Relaxed structures: Li2Cu2TeO6

In Li2Cu2TeO6, one Li atom in 8 was replaced by Na, Cd or Hg. All runs used one cell of 44 atoms, in which the atoms and the lattice relaxed.

Li2Cu2TeO6 (C2/m), spin-polarized, relaxed in HSE06:
{"group": "C2/m", "cell": {"a": 5.69, "b": 8.589, "c": 5.37, "beta": 115.3}, "sites": [["Cu", "4h", 0, 0.3361, 0.5], ["Li", "4g", 0, 0.2022, 0], ["O", "4i", 0.2393, 0, 0.3266], ["O", "8j", 0.1904, 0.1654, 0.7422], ["Te", "2c", 0, 0, 0.5]]}

Li2Cu2TeO6 (C2/m), spin-polarized, relaxed in HISS:
{"group": "C2/m", "cell": {"a": 5.658, "b": 8.552, "c": 5.339, "beta": 115.4}, "sites": [["Cu", "4h", 0, 0.3363, 0.5], ["Li", "4g", 0, 0.2026, 0], ["O", "4i", 0.2386, 0, 0.3285], ["O", "8j", 0.1909, 0.1649, 0.7404], ["Te", "2c", 0, 0, 0.5]]}

Na substituting for Li in Li2Cu2TeO6 (C2/m), 1 in 8, spin-polarized, relaxed in r2SCAN:
{"group": "C2", "cell": {"a": 14.29, "b": 8.603, "c": 9.864, "beta": 127.39}, "sites": [["Cu", "4c", 0.1235, 0.4167, 0.8793], ["Cu", "4c", 0.124, 0.0882, 0.8764], ["Cu", "4c", 0.126, 0.5848, 0.3723], ["Cu", "4c", 0.1268, 0.9115, 0.3742], ["Li", "2a", 0, 0.5546, 0], ["Li", "2a", 0, 0.9502, 0], ["Li", "2b", 0, 0.0366, 0.5], ["Li", "4c", 0.2485, 0.9558, 0.7499], ["Li", "4c", 0.2497, 0.5523, 0.7512], ["Na", "2b", 0, 0.4306, 0.5], ["O", "4c", 0.0358, 0.2522, 0.7055], ["O", "4c", 0.0376, 0.7493, 0.1988], ["O", "4c", 0.0903, 0.9183, 0.7211], ["O", "4c", 0.0916, 0.0816, 0.2168], ["O", "4c", 0.0924, 0.4155, 0.2166], ["O", "4c", 0.0928, 0.5863, 0.7259], ["O", "4c", 0.1596, 0.0837, 0.5281], ["O", "4c", 0.1602, 0.9185, 0.0325], ["O", "4c", 0.1614, 0.5873, 0.0355], ["O", "4c", 0.1711, 0.4137, 0.5317], ["O", "4c", 0.2084, 0.7457, 0.5503], ["O", "4c", 0.2113, 0.2523, 0.0492], ["Te", "4c", 0.1261, 0.7524, 0.878], ["Te", "4c", 0.1279, 0.248, 0.3718]]}

Na substituting for Li in Li2Cu2TeO6 (C2/m), 1 in 8, spin-polarized, relaxed in PBEsol:
{"group": "C2", "cell": {"a": 14.329, "b": 8.612, "c": 9.905, "beta": 127.42}, "sites": [["Cu", "4c", 0.1235, 0.4173, 0.8794], ["Cu", "4c", 0.124, 0.0879, 0.8762], ["Cu", "4c", 0.1261, 0.5843, 0.3721], ["Cu", "4c", 0.1272, 0.9116, 0.3744], ["Li", "2a", 0, 0.5527, 0], ["Li", "2a", 0, 0.952, 0], ["Li", "2b", 0, 0.0343, 0.5], ["Li", "4c", 0.2486, 0.9582, 0.75], ["Li", "4c", 0.2499, 0.5512, 0.7518], ["Na", "2b", 0, 0.4308, 0.5], ["O", "4c", 0.037, 0.2526, 0.7077], ["O", "4c", 0.0389, 0.7492, 0.2011], ["O", "4c", 0.0924, 0.9197, 0.7223], ["O", "4c", 0.0935, 0.08, 0.2178], ["O", "4c", 0.0944, 0.4166, 0.2174], ["O", "4c", 0.0949, 0.585, 0.7273], ["O", "4c", 0.1576, 0.0825, 0.5269], ["O", "4c", 0.1582, 0.9199, 0.0312], ["O", "4c", 0.1595, 0.5863, 0.0345], ["O", "4c", 0.1705, 0.415, 0.5309], ["O", "4c", 0.2068, 0.7453, 0.5482], ["O", "4c", 0.2097, 0.2523, 0.0469], ["Te", "4c", 0.1261, 0.7525, 0.8779], ["Te", "4c", 0.1281, 0.2478, 0.3716]]}

Na substituting for Li in Li2Cu2TeO6 (C2/m), 1 in 8, spin-polarized, relaxed in HSE06:
{"group": "C2", "cell": {"a": 14.302, "b": 8.599, "c": 9.94, "beta": 127.41}, "sites": [["Cu", "4c", 0.1235, 0.417, 0.8793], ["Cu", "4c", 0.1239, 0.088, 0.8755], ["Cu", "4c", 0.1261, 0.5842, 0.3728], ["Cu", "4c", 0.1276, 0.9118, 0.3743], ["Li", "2a", 0, 0.5529, 0], ["Li", "2a", 0, 0.9548, 0], ["Li", "2b", 0, 0.0299, 0.5], ["Li", "4c", 0.249, 0.9598, 0.7501], ["Li", "4c", 0.2498, 0.0509, 0.2478], ["Na", "2b", 0, 0.4304, 0.5], ["O", "4c", 0.0348, 0.2529, 0.7073], ["O", "4c", 0.0372, 0.7491, 0.2018], ["O", "4c", 0.0913, 0.9173, 0.7228], ["O", "4c", 0.0926, 0.0824, 0.2188], ["O", "4c", 0.0936, 0.4148, 0.2189], ["O", "4c", 0.0938, 0.5867, 0.728], ["O", "4c", 0.1587, 0.918, 0.0295], ["O", "4c", 0.1587, 0.0843, 0.5259], ["O", "4c", 0.1601, 0.5882, 0.0333], ["O", "4c", 0.1705, 0.4126, 0.5299], ["O", "4c", 0.209, 0.7455, 0.5482], ["O", "4c", 0.212, 0.252, 0.0462], ["Te", "4c", 0.1258, 0.7523, 0.8776], ["Te", "4c", 0.1281, 0.248, 0.3719]]}

Na substituting for Li in Li2Cu2TeO6 (C2/m), 1 in 8, spin-polarized, relaxed in HISS:
{"group": "C2", "cell": {"a": 14.225, "b": 8.562, "c": 9.877, "beta": 127.43}, "sites": [["Cu", "4c", 0.1235, 0.4168, 0.8794], ["Cu", "4c", 0.1239, 0.0882, 0.8756], ["Cu", "4c", 0.126, 0.5846, 0.3728], ["Cu", "4c", 0.1274, 0.9118, 0.3742], ["Li", "2a", 0, 0.552, 0], ["Li", "2a", 0, 0.9551, 0], ["Li", "2b", 0, 0.0301, 0.5], ["Li", "4c", 0.2488, 0.9601, 0.7499], ["Li", "4c", 0.25, 0.5495, 0.7518], ["Na", "2b", 0, 0.4306, 0.5], ["O", "4c", 0.034, 0.2528, 0.7074], ["O", "4c", 0.0365, 0.7493, 0.2019], ["O", "4c", 0.0905, 0.9168, 0.723], ["O", "4c", 0.092, 0.0831, 0.219], ["O", "4c", 0.0929, 0.4144, 0.2191], ["O", "4c", 0.093, 0.5872, 0.7282], ["O", "4c", 0.1594, 0.9174, 0.0294], ["O", "4c", 0.1595, 0.085, 0.5257], ["O", "4c", 0.1608, 0.5887, 0.0331], ["O", "4c", 0.1707, 0.4122, 0.5294], ["O", "4c", 0.2098, 0.7457, 0.5481], ["O", "4c", 0.2129, 0.2521, 0.046], ["Te", "4c", 0.1258, 0.7523, 0.8777], ["Te", "4c", 0.1281, 0.2481, 0.3718]]}

Cd substituting for Li in Li2Cu2TeO6 (C2/m), 1 in 8, spin-polarized, relaxed in r2SCAN:
{"group": "C2", "cell": {"a": 14.331, "b": 8.641, "c": 9.876, "beta": 126.94}, "sites": [["Cd", "2b", 0, 0.438, 0.5], ["Cu", "4c", 0.1241, 0.4152, 0.8847], ["Cu", "4c", 0.125, 0.9106, 0.3722], ["Cu", "4c", 0.1262, 0.0885, 0.875], ["Cu", "4c", 0.131, 0.5859, 0.3716], ["Li", "2a", 0, 0.5565, 0], ["Li", "2a", 0, 0.9521, 0], ["Li", "2b", 0, 0.0274, 0.5], ["Li", "4c", 0.2424, 0.0588, 0.2345], ["Li", "4c", 0.248, 0.956, 0.7497], ["O", "4c", 0.0343, 0.2538, 0.7035], ["O", "4c", 0.0363, 0.7491, 0.1985], ["O", "4c", 0.0918, 0.9162, 0.7212], ["O", "4c", 0.092, 0.0822, 0.2158], ["O", "4c", 0.0949, 0.4139, 0.2179], ["O", "4c", 0.0981, 0.5848, 0.7302], ["O", "4c", 0.1583, 0.9188, 0.0307], ["O", "4c", 0.159, 0.0827, 0.526], ["O", "4c", 0.1598, 0.5897, 0.0363], ["O", "4c", 0.1683, 0.4111, 0.5322], ["O", "4c", 0.2092, 0.7462, 0.5493], ["O", "4c", 0.2129, 0.2499, 0.0503], ["Te", "4c", 0.126, 0.753, 0.8793], ["Te", "4c", 0.1284, 0.2467, 0.3703]]}

Cd substituting for Li in Li2Cu2TeO6 (C2/m), 1 in 8, spin-polarized, relaxed in PBEsol:
{"group": "C2", "cell": {"a": 14.36, "b": 8.646, "c": 9.896, "beta": 126.93}, "sites": [["Cd", "2b", 0, 0.4386, 0.5], ["Cu", "4c", 0.125, 0.4155, 0.8843], ["Cu", "4c", 0.125, 0.9112, 0.3727], ["Cu", "4c", 0.1264, 0.088, 0.8747], ["Cu", "4c", 0.1306, 0.5853, 0.3728], ["Li", "2a", 0, 0.5529, 0], ["Li", "2a", 0, 0.955, 0], ["Li", "2b", 0, 0.0271, 0.5], ["Li", "4c", 0.2423, 0.0564, 0.2347], ["Li", "4c", 0.2483, 0.9585, 0.7497], ["O", "4c", 0.0358, 0.2545, 0.7047], ["O", "4c", 0.0381, 0.7483, 0.2021], ["O", "4c", 0.0933, 0.0811, 0.2168], ["O", "4c", 0.094, 0.9175, 0.7219], ["O", "4c", 0.0963, 0.4158, 0.2194], ["O", "4c", 0.1008, 0.5827, 0.7311], ["O", "4c", 0.1557, 0.9197, 0.0292], ["O", "4c", 0.1572, 0.0819, 0.5256], ["O", "4c", 0.1576, 0.5878, 0.0345], ["O", "4c", 0.1676, 0.4131, 0.5326], ["O", "4c", 0.2081, 0.7463, 0.5474], ["O", "4c", 0.2113, 0.2498, 0.0475], ["Te", "4c", 0.1258, 0.7529, 0.8787], ["Te", "4c", 0.1282, 0.2468, 0.3707]]}

Hg substituting for Li in Li2Cu2TeO6 (C2/m), 1 in 8, spin-polarized, relaxed in r2SCAN:
{"group": "C2", "cell": {"a": 14.294, "b": 8.659, "c": 9.992, "beta": 126.77}, "sites": [["Cu", "4c", 0.1231, 0.4161, 0.8866], ["Cu", "4c", 0.1256, 0.9093, 0.3712], ["Cu", "4c", 0.1259, 0.0884, 0.8764], ["Cu", "4c", 0.1314, 0.5849, 0.3713], ["Hg", "2b", 0, 0.4427, 0.5], ["Li", "2a", 0, 0.5599, 0], ["Li", "2a", 0, 0.9559, 0], ["Li", "2b", 0, 0.0222, 0.5], ["Li", "4c", 0.2414, 0.0586, 0.2301], ["Li", "4c", 0.2475, 0.9607, 0.7496], ["O", "4c", 0.0353, 0.2531, 0.7112], ["O", "4c", 0.0368, 0.7477, 0.1997], ["O", "4c", 0.0932, 0.9165, 0.7247], ["O", "4c", 0.0948, 0.0809, 0.2172], ["O", "4c", 0.0979, 0.4136, 0.2205], ["O", "4c", 0.1031, 0.5846, 0.7386], ["O", "4c", 0.1565, 0.0818, 0.5216], ["O", "4c", 0.1565, 0.9192, 0.0293], ["O", "4c", 0.1591, 0.5907, 0.0363], ["O", "4c", 0.1695, 0.4093, 0.5303], ["O", "4c", 0.2073, 0.7445, 0.5463], ["O", "4c", 0.2117, 0.2508, 0.0479], ["Te", "4c", 0.1267, 0.7539, 0.8813], ["Te", "4c", 0.1287, 0.2452, 0.3686]]}

Hg substituting for Li in Li2Cu2TeO6 (C2/m), 1 in 8, spin-polarized, relaxed in PBEsol:
{"group": "C2", "cell": {"a": 14.321, "b": 8.666, "c": 10.007, "beta": 126.75}, "sites": [["Cu", "4c", 0.1238, 0.4164, 0.8864], ["Cu", "4c", 0.126, 0.9099, 0.372], ["Cu", "4c", 0.1263, 0.0878, 0.8761], ["Cu", "4c", 0.1307, 0.5843, 0.3726], ["Hg", "2b", 0, 0.4432, 0.5], ["Li", "2a", 0, 0.5548, 0], ["Li", "2a", 0, 0.9589, 0], ["Li", "2b", 0, 0.022, 0.5], ["Li", "4c", 0.2412, 0.0558, 0.2303], ["Li", "4c", 0.2478, 0.9641, 0.7494], ["O", "4c", 0.037, 0.2535, 0.7123], ["O", "4c", 0.0387, 0.747, 0.2037], ["O", "4c", 0.0954, 0.9181, 0.7255], ["O", "4c", 0.0959, 0.0798, 0.2182], ["O", "4c", 0.0988, 0.4155, 0.2219], ["O", "4c", 0.1057, 0.5825, 0.7394], ["O", "4c", 0.1539, 0.9201, 0.0277], ["O", "4c", 0.1549, 0.081, 0.5215], ["O", "4c", 0.1568, 0.5891, 0.0347], ["O", "4c", 0.1691, 0.4115, 0.5312], ["O", "4c", 0.2064, 0.7449, 0.5444], ["O", "4c", 0.2101, 0.2503, 0.0452], ["Te", "4c", 0.1263, 0.7537, 0.8806], ["Te", "4c", 0.1284, 0.2453, 0.3691]]}
